HfZrTi2N4 (P4/mmm)

The starting structure is that of HfTiN2 (P4/mmm), with 1/2 of the Hf replaced by Zr in one ordered arrangement.

The geometry is from r2SCAN (our DFT code, 500 eV cutoff) under symmetry constraints. Values from PBEsol (our DFT code) and the machine-learned potential PET-OMat-S follow a separate relaxation.

Computing times, on virtual CPUs of a shared Intel Xeon (Granite Rapids) server
Method | k-points | One run
r2SCAN (our DFT code) | 12×12×4 | 80 s on 1 CPU
r2SCAN (VASP) | 12×12×4 | not given
PBEsol (our DFT code) | 12×12×4 | 54 s on 1 CPU
TPSS (VASP) | 12×12×4 | not given
PET-OMat-S | n/a | under 1 s on 1 CPU
One run is the wall time to compute the 8-atom cell from scratch, at fixed geometry with those k-points, plus any analysis of its bands, orbitals and charges, which differs between methods.

The resistivity is only the part that phonons cause in a perfect, ordered crystal, by the Boltzmann equation with harmonic phonons and no thermal expansion. In tests, half of 39 compounds measured 1.2 to 2 times PBEsol's, in part from their defects. A third measured more, carbides often several times as much, and a few somewhat less. Spin-orbit coupling is left out, and can matter with Hf: in tests with Ta, W, Re, Ir and Pt, leaving it out put the resistivity 4 to 36% low. The mean over directions is the inverse of the mean conductivity, and is near a polycrystal's value.

The crystal is tetragonal (P4/mmm). Its primitive cell in POSCAR format:
HfZrTi2N4
1.0
3.1295 0 0
0 3.1295 0
0 0 8.8198
N Ti Zr Hf
4 2 1 1
Direct
0 0 0.2475
0.5 0.5 0
0 0 0.7525
0.5 0.5 0.5
0.5 0.5 0.2516
0.5 0.5 0.7484
0 0 0.5
0 0 0

Formation energy (eV/atom): r2SCAN gives −1.879, PBEsol gives −1.856, PET-OMat-S gives −1.754
Volume per atom (Å³): r2SCAN gives 10.80, PBEsol gives 10.59, PET-OMat-S gives 10.90
Resistivity from phonons at 300 K (mean over directions), in μΩ cm: PBEsol gives 20.4
Bulk modulus (GPa): PBEsol gives 281, PET-OMat-S gives 258

It has no band gap in r2SCAN, and the states at the Fermi level are mainly Ti d.

At 0 K, PBEsol finds no imaginary vibration in a supercell of 144 atoms.